Cubic ScNbV4 from first principles

This crystal was modelled from ScMoCr4 (F-43m) by replacing Cr by V, then replacing Mo by Nb.

Method
Our DFT code relaxed the cell in r2SCAN, with our DFT code's soft PAW datasets, plane waves to 500 eV, Gaussian smearing of 0.1 eV. That geometry also served for RPA@r2SCAN (VASP). A copy was also relaxed with the hybrid HSE06 (our DFT code) and PBEsol (our DFT code).

Computing times, on virtual CPUs of a shared AMD EPYC server
Method | k-points | One run
r2SCAN (our DFT code) | 9×9×9 | 41 s on 1 CPU
PBEsol (our DFT code) | 9×9×9 | 20 s on 1 CPU
MS2 (GPAW) | 9×9×9 | not given
HSE06 (our DFT code) | 7×7×7 | 30 s on 4 CPUs
HSE12 (our DFT code) | 7×7×7 | 44 s on 4 CPUs
RPA@r2SCAN (VASP) | n/a | not given
One run is the wall time to compute the 6-atom cell from scratch, at fixed geometry with those k-points, plus any analysis of its bands, orbitals and charges, which differs between methods. The RPA's time for a cell covers about twenty starts of its program, on the primitive cell and several k-meshes, which count as one run.

A machine-learned potential finds that this structure, once disturbed, distorts and gains at least 11 meV per atom. The RPA's numerical error is about 5 meV per atom in a crystal with a clear gap and 15 in one without, or at times three times that, so it doesn't resolve smaller differences. HSE06 tends to make a metal's bands too wide and its moments too large, so a GGA is often nearer to measurement. The density of states is a broadened average over interpolated bands, and can be 20% or more from the value at the Fermi level itself. A review of the runs doubts the density of states, as the average over energy may be far from the value at the Fermi level itself, and can even change the other way.

Properties
Property | r2SCAN | HSE06 | PBEsol | RPA@r2SCAN
Formation energy (eV/atom) | 0.149 | 0.170 | 0.127 | 0.112
Volume per atom (Å³) | 15.70 | 15.67 | 15.23 | n/a
Density of states at E_F (states/eV per atom) | 2.16 | 1.58 | 2.01 | n/a
Highest phonon at Γ (cm⁻¹) | 246 | n/a | 282 | n/a

It has no band gap in r2SCAN, and the states at the Fermi level are mainly V d. It has none in HSE06 or HSE12 either.

Stability
At 0 K, r2SCAN finds it unstable, with imaginary vibration at the zone centre (down to 96i cm⁻¹). In r2SCAN it is unstable against its elements.

Structure
Cubic, F-43m (No. 216), with a = 7.223 Å
Sc 4a (0, 0, 0)
V 16e (0.125, 0.125, 0.625)
Nb 4c (1/4, 1/4, 1/4)